Triclinic W3Co2Rh from first principles

This crystal was modelled from MoCo (Pmma) by replacing Mo by W, then replacing 33.3% of the Co by Rh in an ordered pattern.

Method
The geometry is from r2SCAN (500 eV cutoff) under symmetry constraints. Single-point runs followed with the hybrid HSE06. Values from the machine-learned potential MACE-MPA-0 follow a separate relaxation.

Computing times, on virtual CPUs of a shared Intel Xeon server
Method | k-points | One run
r2SCAN | 7×7×5 | 3.3 min on 4 CPUs
r2SCAN+rVV10 | 7×7×5 | 4.5 min on 2 CPUs
HSE06 | 7×7×5 | 8.4 min on 8 CPUs
MACE-MPA-0 | n/a | 1 s on 1 CPU
One run is the wall time to compute the 12-atom cell from scratch, at fixed geometry with those k-points, plus any analysis of its bands, orbitals and charges, which differs between methods.

The properties listed below are for a state with no moment on Co. HSE06 tends to make a metal's bands too wide and its moments too large, so a GGA is often nearer to measurement. The density of states is a broadened average over interpolated bands, and can be 20% or more from the value at the Fermi level itself.

Structure
The crystal is triclinic (P-1). Its primitive cell in extended XYZ format, in Å:
12
Lattice="4.3406 -2.6838 -0.0031 -0.0071 2.6778 4.6648 -4.3209 -2.647 4.6535" pbc="T T T"
Rh -1.09 -1.319 7.769
Rh 1.103 -1.334 1.546
Co 3.288 -1.353 3.145
Co -1.102 -1.31 3.14
Co -3.276 -1.3 6.17
Co 1.114 -1.343 6.175
W -1.017 -2.639 5.487
W 3.264 -2.689 0.86
W -1.129 0.027 5.487
W 1.03 -0.014 3.828
W 1.142 -2.68 3.828
W -3.252 0.036 8.456

Properties
Method | Volume per atom (Å³) | Density of states within 0.4 eV of E_F (states/eV per atom)
r2SCAN | 13.47 | 0.80
HSE06 | n/a | 0.62
MACE-MPA-0 | 13.64 | n/a

It has no band gap in r2SCAN, and the states at the Fermi level are mainly W d and Co d. It has none in HSE06 either.